Relaxed structures: TaNb3C2N2

The amount of B in TaNb3C2N2 was varied, by putting it in place of one C atom (next to 4 Nb and 2 Ta) in cells of 32 and 16 atoms. In each cell the atoms and the lattice relaxed.

B substituting for C (next to 4 Nb and 2 Ta) in TaNb3C2N2 (Pm), 12.5% B, relaxed in PBEsol (VASP):
32
Lattice="-5.1683 0 -5.701 5.1823 0 -5.7133 5.1753 -5.9697 -0.0061" pbc="T T T"
Nb 3.464 -4.477 -9.99
Ta 0.855 -0.019 -9.983
N 1.754 -4.477 -8.578
C 4.304 -2.977 -8.568
N 1.754 -1.491 -8.57
C -0.871 -0.008 -8.562
Nb 6.052 -5.964 -7.136
Nb 3.482 -4.477 -7.149
Nb 0.862 -2.967 -7.14
Nb 6.052 -2.99 -7.136
Nb -1.725 -1.487 -7.133
Nb 3.45 -1.498 -7.139
N 4.359 -5.967 -5.711
B 1.717 -4.477 -5.71
C 6.886 -4.477 -5.712
N -0.835 -2.971 -5.704
N 4.359 -2.987 -5.711
C -3.472 -1.502 -5.699
C 1.704 -1.483 -5.705
N 4.341 -0.014 -5.71
Ta 6.042 -5.964 -4.294
Nb 3.477 -4.477 -4.275
Ta 0.848 -2.966 -4.276
Ta 6.042 -2.99 -4.294
Nb -1.723 -1.484 -4.274
Nb 3.453 -1.5 -4.28
N 1.747 -4.477 -2.851
C 4.299 -2.978 -2.856
N 1.747 -1.494 -2.862
C -0.876 -0.007 -2.85
Nb 3.448 -4.477 -1.431
Nb 0.855 -0.018 -1.433

B substituting for C (next to 4 Nb and 2 Ta) in TaNb3C2N2 (Pm), 25% B, relaxed in PBEsol (VASP):
16
Lattice="0 -5.9747 0 5.1935 -2.9874 -0.0082 -0.0093 2.9874 5.721" pbc="T T T"
N 4.358 -5.969 -0.005
B 1.724 -4.481 -0.002
N 4.358 -2.993 -0.005
C 1.703 -1.494 0.001
Nb 3.473 -4.481 1.434
Ta 0.846 -2.972 1.435
Nb 3.457 -1.494 1.424
Ta 0.846 -0.015 1.435
N 1.747 -1.494 2.85
C 4.306 -5.976 2.854
N 1.747 -4.481 2.854
C 4.306 -2.986 2.854
Nb 3.444 -4.481 4.289
Nb 0.854 -2.999 4.284
Nb 3.468 -1.494 4.275
Nb 0.854 0.011 4.284
